Relaxed structures: InAlO3

In InAlO3, every Al atom was replaced by Sc or Ga. Each began in the structure of InAlO3, and the atoms and the lattice relaxed within its symmetry.

InGaO3 (P63/mmc), held on the lattice of InAlO3, relaxed in PBEsol (VASP):
{"group": "P6_3/mmc", "cell": {"a": 3.256, "c": 11.906}, "sites": [["Ga", "2d", "1/3", "2/3", 0.75], ["In", "2a", 0, 0, 0], ["O", "2b", 0, 0, 0.25], ["O", "4f", "1/3", "2/3", 0.588]]}
